Computed properties of Ru3Ni2Co2 (C2/m)

This crystal was derived from Ru3Rh2Co2 (C2/m; itself made from Co by substitution) by replacing Rh by Ni.

How was it computed?
We optimised the atoms and lattice with plane-wave PBEsol in VASP, keeping the symmetry. For comparison we relaxed it with the machine-learned potential MACE-MPA-0.

Computing times, on virtual CPUs of a shared Intel Xeon server
Method | k-points | One run
PBEsol (VASP) | 13×13×6 | not given
MACE-MPA-0 | n/a | under 1 s on 1 CPU
PBEsol+DMFT (w2dynamics) | 14×14×6 | 17 min on 16 CPUs
One run is the wall time to compute the 7-atom cell from scratch, at fixed geometry with those k-points, plus any analysis of its bands, orbitals and charges, which differs between methods. DMFT's k-points and times are for primitive cells, which can have fewer atoms, and one run covers its bands and all the iterations of its loop.

The density of states is a broadened average over interpolated bands, and can be 20% or more from the value at the Fermi level itself. The spins were started parallel, and another order may lie lower.

Where are the atoms?
The crystal is monoclinic (C2/m). Its primitive cell in fractional coordinates:
a, b, c = 2.572, 5.623, 6.288 Å; α, β, γ = 111.26°, 90°, 103.22°
Co 0.8528 0.7055 0.5767
Co 0.1472 0.2945 0.4233
Ru 0.4289 0.8579 0.2945
Ru 0 0 0
Ru 0.5711 0.1421 0.7055
Ni 0.716 0.432 0.1461
Ni 0.284 0.568 0.8539

What does the calculation predict?
Property | PBEsol | MACE-MPA-0
Formation energy (eV/atom) | 0.147 | 0.149
Spin moment per atom (μB) | 0.41 | n/a
Volume per atom (Å³) | 11.74 | 12.39
Bulk modulus (GPa) | n/a | 240
Density of states at E_F (states/eV per atom) | 1.41 | n/a

It has no band gap in PBEsol, and the states at the Fermi level are mainly Co d, Ru d and Ni d. Dynamical mean-field theory (PBEsol+DMFT in w2dynamics; U = 7.3 eV and J = 0.88 eV on Co d; U = 8.5 eV and J = 0.93 eV on Ni d; U = 4.7 eV and J = 0.62 eV on Ru d) describes the paramagnet at 600 K. Such results depend on U and J. The paramagnet is a Fermi liquid. It has a mass enhancement of 1.6 and no large unscreened d moment.

What is known of its stability?
At 0 K, MACE-MPA-0 finds no imaginary vibration in a supercell of 28 atoms. In PBEsol it is unstable against its elements.